Relaxed structures: RhCuAl2

The amount of Fe in RhCuAl2 was varied, by putting it in place of one Rh atom in cells of 32 and 16 atoms. In each cell the atoms and the lattice relaxed.

Fe substituting for Rh in RhCuAl2 (P4/mmm), 12.5% Fe, relaxed in PBE (GPAW):
{"group": "I4/mmm", "cell": {"a": 8.465, "c": 12.015}, "sites": [["Al", "16n", 0, 0.2447, 0.1221], ["Al", "16n", 0, 0.2501, 0.3745], ["Cu", "4d", 0, 0.5, 0.25], ["Cu", "4e", 0, 0, 0.2477], ["Cu", "8f", 0.25, 0.25, 0.25], ["Fe", "2a", 0, 0, 0], ["Rh", "2b", 0, 0, 0.5], ["Rh", "4c", 0, 0.5, 0], ["Rh", "8h", 0.2498, 0.2498, 0.5]]}

Fe substituting for Rh in RhCuAl2 (P4/mmm), 25% Fe, spin-polarized, relaxed in PBE (GPAW):
{"group": "I4/mmm", "cell": {"a": 5.976, "c": 11.94}, "sites": [["Al", "16m", 0.2441, 0.2441, 0.3773], ["Cu", "4d", 0, 0.5, 0.25], ["Cu", "4e", 0, 0, 0.2467], ["Fe", "2b", 0, 0, 0.5], ["Rh", "2a", 0, 0, 0], ["Rh", "4c", 0, 0.5, 0]]}

Fe substituting for Rh in RhCuAl2 (P4/mmm), 25% Fe, spin-polarized, relaxed in r2SCAN (VASP):
{"group": "I4/mmm", "cell": {"a": 5.943, "c": 11.71}, "sites": [["Al", "16m", 0.2439, 0.2439, 0.123], ["Cu", "4d", 0, 0.5, 0.25], ["Cu", "4e", 0, 0, 0.2541], ["Fe", "2a", 0, 0, 0], ["Rh", "2b", 0, 0, 0.5], ["Rh", "4c", 0, 0.5, 0]]}
